Computed properties of Cd5STe2Se2 (P1)

This crystal was derived from Zn5STe4 (I-4; itself made from ZnTe by substitution) by replacing Zn by Cd, then replacing 50% of the Te by Se in an ordered pattern.

Method
We optimised the atoms and lattice with plane-wave HSE06 in our DFT code. For comparison we relaxed it with r2SCAN (our DFT code).

Computing times, on virtual CPUs of a shared AMD EPYC server
Method | k-points | One run
HSE06 (our DFT code) | 3×3×3 | 98 s on 2 CPUs
r2SCAN (our DFT code) | 5×5×5 | 4.4 min on 2 CPUs
SCAN (GPAW) | 5×5×5 | not given
HISS (our DFT code) | 3×3×3 | 2 min on 2 CPUs
One run is the wall time to compute the 10-atom cell from scratch, at fixed geometry with those k-points, plus any analysis of its bands, orbitals and charges, which differs between methods. Semilocal runs correct the energies, forces and stresses of HSE06 (our DFT code) and HISS (our DFT code) for a coarse k-mesh, and a single run's time leaves them out.

Spin-orbit coupling is left out of the properties listed below, though the crystal holds Te. The formation energy's elemental references include the S8 molecule. The HSE06 k-mesh is coarse, which can put its gap about 0.05 eV off.

Structure
data_Cd5STe2Se2
_symmetry_space_group_name_H-M 'P1'
_symmetry_Int_Tables_number 1
_cell_length_a 6.26
_cell_length_b 7.656
_cell_length_c 7.66
_cell_angle_alpha 80.42
_cell_angle_beta 65.9
_cell_angle_gamma 65.89
loop_
_atom_site_label
_atom_site_fract_x
_atom_site_fract_y
_atom_site_fract_z
S1 0.7521 0.5022 0.4931
Cd1 0.3429 0.5975 0.7919
Cd2 0.8881 0.7899 0.3904
Cd3 0.4965 0.9902 0.0155
Cd4 0.0895 0.218 0.5825
Cd5 0.6834 0.4044 0.2198
Se1 0.3472 0.6955 0.1082
Te1 0.9562 0.8954 0.6943
Se2 0.5473 0.1016 0.3029
Te2 0.1468 0.3053 0.9016

Properties
Method | Band gap (eV) | Formation energy (eV/atom) | Volume per atom (Å³)
HSE06 | 1.48 | −0.690 | 30.59
r2SCAN | 1.08 | −0.684 | 30.47

In HSE06 the gap is direct. WC in the program GPAW disagrees on the band gap, giving 0.45 eV. BEEF-vdW typically makes a semiconductor's gap 0.9 eV too narrow. BEEF-vdW in the program VASP disagrees on the band gap, giving 0.53 eV.

Stability
At 0 K, HSE06 finds no imaginary vibration at the zone centre. Its HSE06 energy of mixing from Cd5STe4 and Cd5SSe4 in the I-4 structure is +7 meV/atom.